Orthorhombic In2Al3As4Sb from first principles

In2Al3As4Sb was modelled from In2Ga3As4Sb (Imm2; itself made from GaAs by substitution) by replacing Ga by Al.

VASP relaxed the cell in HSE06, with PBE PAW potentials (Al, As, In_d, Sb_GW), a 450 eV cutoff, Gaussian smearing of 0.02 eV, 25% exact exchange screened at 0.2 1/Å, and energies, forces and stresses corrected to twice the k-points along each axis by r2SCAN's change. A copy was also relaxed with r2SCAN (VASP) and the machine-learned potential PET-OMat-S+D3(BJ).

Computing times, on virtual CPUs of a shared Intel Xeon server
Method | k-points | One run
HSE06 (VASP) | 3×3×3 | 5 min on 6 CPUs
r2SCAN (VASP) | 6×6×6 | 3.1 min on 2 CPUs
mBJ (VASP) | 6×6×6 | 6.3 min on 1 CPU
mTASK (VASP) | 6×6×6 | 35 min on 1 CPU
B1WC (VASP) | 3×3×3 | 1.8 min on 8 CPUs
PET-OMat-S+D3(BJ) | n/a | under 1 s on 1 CPU
One run is the wall time to compute the 10-atom cell from scratch, at fixed geometry with those k-points, plus any analysis of its bands, orbitals and charges, which differs between methods. Semilocal runs correct the energies, forces and stresses of HSE06 (VASP) for a coarse k-mesh, and a single run's time leaves them out.

Spin-orbit coupling is left out of the properties listed below, though the crystal holds Sb. The HSE06 k-mesh is coarse, which can put its gap about 0.1 eV off.

{"space_group": "Imm2 (No. 44)", "abc_angstrom": [4.2, 20.99, 5.947], "angles": [90, 90, 90], "sites": [["Al", "4d", 0, 0.1014, 0.9939], ["Al", "2b", 0, 0.5, 0.0322], ["As", "4d", 0, 0.1974, 0.2265], ["As", "4d", 0, 0.4029, 0.2665], ["In", "4d", 0, 0.304, 0.9904], ["Sb", "2a", 0, 0, 0.2632]]}

Property | HSE06 | r2SCAN | PET-OMat-S+D3(BJ)
Band gap (eV) | 1.48 | 1.14 | n/a
Formation energy (eV/atom) | −0.449 | −0.449 | −0.233
Volume per atom (Å³) | 26.21 | 26.28 | 26.17
Bulk modulus (GPa) | n/a | n/a | 61

In HSE06 the gap is direct; the valence edge is mainly Sb p and As p; the conduction edge is mainly As s, In s and Al s. WC in the program GPAW disagrees on the band gap, giving 0.59 eV. mTASK in the program VASP disagrees on the band gap, giving 2.03 eV. The tight-binding model GFN1-xTB has no result, as it failed a test of convergence.

At 0 K, PET-OMat-S+D3(BJ) finds no imaginary vibration in a supercell of 80 atoms.